Relaxed structures: HfPb11O16

A second Hf atom was put on Pb sites at different distances from the first, in Hf-doped Pb3O4. All runs used one cell of 28 atoms, in which the atoms and the lattice relaxed.

HfPb11O16 (C222), relaxed in HSE06:
{"group": "C222", "cell": {"a": 12.632, "b": 12.653, "c": 6.56}, "sites": [["Hf", "2d", 0, 0, 0.5], ["O", "4e", 0.1677, 0, 0], ["O", "4f", 0.1651, 0, 0.5], ["O", "4g", 0, 0.3303, 0], ["O", "4h", 0, 0.3307, 0.5], ["O", "8l", 0.0138, 0.1105, 0.2599], ["O", "8l", 0.1136, 0.4837, 0.7498], ["Pb", "2a", 0, 0, 0], ["Pb", "2b", 0, 0.5, 0], ["Pb", "2c", 0, 0.5, 0.5], ["Pb", "8l", 0.0932, 0.2582, 0.7493], ["Pb", "8l", 0.2394, 0.093, 0.2539]]}

HfPb11O16 (C222), relaxed in PBEsol:
{"group": "C222", "cell": {"a": 12.483, "b": 12.512, "c": 6.598}, "sites": [["Hf", "2d", 0, 0, 0.5], ["O", "4e", 0.1704, 0, 0], ["O", "4f", 0.1662, 0, 0.5], ["O", "4g", 0, 0.3276, 0], ["O", "4h", 0, 0.3282, 0.5], ["O", "8l", 0.0177, 0.1118, 0.2624], ["O", "8l", 0.1161, 0.4787, 0.7498], ["Pb", "2a", 0, 0, 0], ["Pb", "2b", 0, 0.5, 0], ["Pb", "2c", 0, 0.5, 0.5], ["Pb", "8l", 0.0964, 0.2578, 0.7492], ["Pb", "8l", 0.2393, 0.0961, 0.2549]]}

HfPb11O16 (C222), relaxed in r2SCAN:
{"group": "C222", "cell": {"a": 12.576, "b": 12.6, "c": 6.569}, "sites": [["Hf", "2d", 0, 0, 0.5], ["O", "4e", 0.1694, 0, 0], ["O", "4f", 0.1657, 0, 0.5], ["O", "4g", 0, 0.3287, 0], ["O", "4h", 0, 0.3292, 0.5], ["O", "8l", 0.0159, 0.1114, 0.2615], ["O", "8l", 0.1153, 0.4808, 0.7498], ["Pb", "2a", 0, 0, 0], ["Pb", "2b", 0, 0.5, 0], ["Pb", "2c", 0, 0.5, 0.5], ["Pb", "8l", 0.0953, 0.2574, 0.7493], ["Pb", "8l", 0.24, 0.095, 0.2545]]}

HfPb5O8 (Cccm), close pair, relaxed in HSE06:
{"group": "Cccm", "cell": {"a": 12.602, "b": 12.703, "c": 6.488}, "sites": [["Hf", "4a", 0, 0, 0.25], ["O", "8g", 0.1703, 0.5, 0.25], ["O", "8h", 0, 0.1641, 0.25], ["O", "8l", 0.0171, 0.3862, 0], ["O", "8l", 0.1068, 0.0108, 0.5], ["Pb", "4b", 0, 0.5, 0.25], ["Pb", "8l", 0.0918, 0.2394, 0.5], ["Pb", "8l", 0.2429, 0.406, 0]]}

HfPb5O8 (Cccm), close pair, relaxed in PBEsol:
{"group": "Cccm", "cell": {"a": 12.462, "b": 12.588, "c": 6.495}, "sites": [["Hf", "4a", 0, 0, 0.25], ["O", "8g", 0.1729, 0.5, 0.25], ["O", "8h", 0, 0.1648, 0.25], ["O", "8l", 0.022, 0.3835, 0], ["O", "8l", 0.1073, 0.0134, 0.5], ["Pb", "4b", 0, 0.5, 0.25], ["Pb", "8l", 0.0944, 0.2395, 0.5], ["Pb", "8l", 0.2439, 0.4027, 0]]}

HfPb5O8 (Cccm), close pair, relaxed in r2SCAN:
{"group": "Cccm", "cell": {"a": 12.55, "b": 12.658, "c": 6.482}, "sites": [["Hf", "4a", 0, 0, 0.25], ["O", "8g", 0.1719, 0.5, 0.25], ["O", "8h", 0, 0.1644, 0.25], ["O", "8l", 0.02, 0.3844, 0], ["O", "8l", 0.1072, 0.0122, 0.5], ["Pb", "4b", 0, 0.5, 0.25], ["Pb", "8l", 0.0936, 0.2399, 0.5], ["Pb", "8l", 0.244, 0.4039, 0]]}

HfPb5O8 (P1), middle pair, relaxed in HSE06:
28
Lattice="-0.0477 0.0796 -6.6772 0.0251 -8.1952 0.105 -9.862 0.0281 -0.0669" pbc="T T T"
Hf -7.595 -5.396 -6.602
Pb -1.623 -2.969 -6.642
O -0.979 -0.728 -6.621
Pb -3.109 -7.129 -6.519
O -9.013 -6.782 -6.508
O -3.736 -4.927 -6.523
O -8.02 -3.507 -6.537
O -6.344 -5.613 -5.09
O -3.112 -2.644 -4.973
O -8.274 -0.967 -5.042
Hf -0.059 -7.951 -4.877
O -1.707 -6.713 -4.832
Pb -4.684 -4.143 -4.832
O -5.921 -2.771 -3.913
Pb -8.185 -2.689 -3.638
O -0.858 -0.938 -3.45
O -9.003 -6.849 -3.364
Pb -6.729 -7.203 -3.29
Pb -3.109 -1.145 -3.317
Pb -1.613 -5.191 -3.19
O -3.907 -5.138 -3.16
O -8.167 -1.023 -1.884
O -2.895 -2.64 -1.701
Pb 0.002 -8.053 -1.591
O -6.609 -5.835 -1.556
Pb -4.788 -3.88 -1.554
O -1.645 -6.753 -1.546
Pb -6.958 -1.631 -0.056

HfPb5O8 (P1), middle pair, relaxed in PBEsol:
28
Lattice="0.0089 0.0385 -6.6957 -0.0122 -7.8466 0.0593 -9.8588 -0.0178 0.0162" pbc="T T T"
Pb -3.11 -7.039 -6.579
Hf -7.614 -5.176 -6.571
Pb -6.823 -1.417 -6.589
O -0.886 -0.824 -6.576
O -9.082 -6.484 -6.497
O -8.007 -3.297 -6.222
O -6.308 -5.574 -5.159
Hf -0.064 -7.592 -4.912
O -1.751 -6.435 -4.884
Pb -4.641 -4.118 -4.895
O -2.956 -2.723 -4.948
O -8.098 -0.802 -4.896
O -5.832 -2.646 -3.991
Pb -8.112 -2.718 -3.702
O -0.743 -1.038 -3.494
Pb -3.02 -1.086 -3.383
O -9.08 -6.502 -3.311
Pb -6.801 -7.002 -3.198
Pb -1.669 -4.902 -3.191
O -3.975 -5.06 -3.132
O -8.033 -0.959 -1.783
O -2.861 -2.544 -1.716
Pb -0.022 -7.762 -1.624
O -1.777 -6.592 -1.63
O -6.765 -5.386 -1.573
Pb -4.87 -3.666 -1.62
O -3.744 -4.869 0.031
Pb -1.562 -3.102 0.013

HfPb5O8 (P1), middle pair, relaxed in r2SCAN:
28
Lattice="-0.0221 0.0624 -6.683 0.0144 -8.0027 0.0862 -9.8685 0.0149 -0.0293" pbc="T T T"
Pb -6.914 -1.427 -6.671
Hf -7.596 -5.265 -6.583
O -3.726 -4.861 -6.584
Pb -1.578 -3.018 -6.648
O -0.94 -0.775 -6.601
Pb -3.13 -7.067 -6.544
O -9.051 -6.603 -6.5
O -7.971 -3.368 -6.39
O -6.33 -5.573 -5.105
O -3.057 -2.632 -4.978
O -8.21 -0.883 -4.974
Hf -0.065 -7.749 -4.891
O -1.74 -6.561 -4.852
Pb -4.671 -4.1 -4.858
O -5.887 -2.679 -3.93
Pb -8.157 -2.706 -3.677
O -0.82 -0.984 -3.475
O -9.034 -6.648 -3.341
Pb -3.081 -1.096 -3.33
Pb -6.754 -7.113 -3.244
Pb -1.644 -5.017 -3.185
O -3.945 -5.083 -3.141
O -8.113 -0.994 -1.854
O -2.853 -2.611 -1.718
Pb -0.008 -7.885 -1.608
O -1.711 -6.636 -1.575
O -6.656 -5.63 -1.551
Pb -4.831 -3.758 -1.575

HfPb5O8 (P-4b2), far pair, relaxed in HSE06:
{"group": "P-4b2", "cell": {"a": 8.933, "c": 6.513}, "sites": [["Hf", "2d", 0, 0.5, 0.5], ["O", "4g", 0.168, 0.332, 0], ["O", "4h", 0.165, 0.335, 0.5], ["O", "8i", 0.0979, 0.6248, 0.26], ["Pb", "2c", 0, 0.5, 0], ["Pb", "8i", 0.1481, 0.1659, 0.2545]]}

HfPb5O8 (P-4b2), far pair, relaxed in PBEsol:
{"group": "P-4b2", "cell": {"a": 8.838, "c": 6.532}, "sites": [["Hf", "2d", 0, 0.5, 0.5], ["O", "4g", 0.1706, 0.3294, 0], ["O", "4h", 0.1659, 0.3341, 0.5], ["O", "8i", 0.0956, 0.6302, 0.2625], ["Pb", "2c", 0, 0.5, 0], ["Pb", "8i", 0.1457, 0.1625, 0.2557]]}

HfPb5O8 (P-4b2), far pair, relaxed in r2SCAN:
{"group": "P-4b2", "cell": {"a": 8.897, "c": 6.513}, "sites": [["Hf", "2d", 0, 0.5, 0.5], ["O", "4g", 0.1697, 0.3303, 0], ["O", "4h", 0.1655, 0.3345, 0.5], ["O", "8i", 0.0967, 0.6279, 0.2616], ["Pb", "2c", 0, 0.5, 0], ["Pb", "8i", 0.147, 0.1632, 0.2552]]}
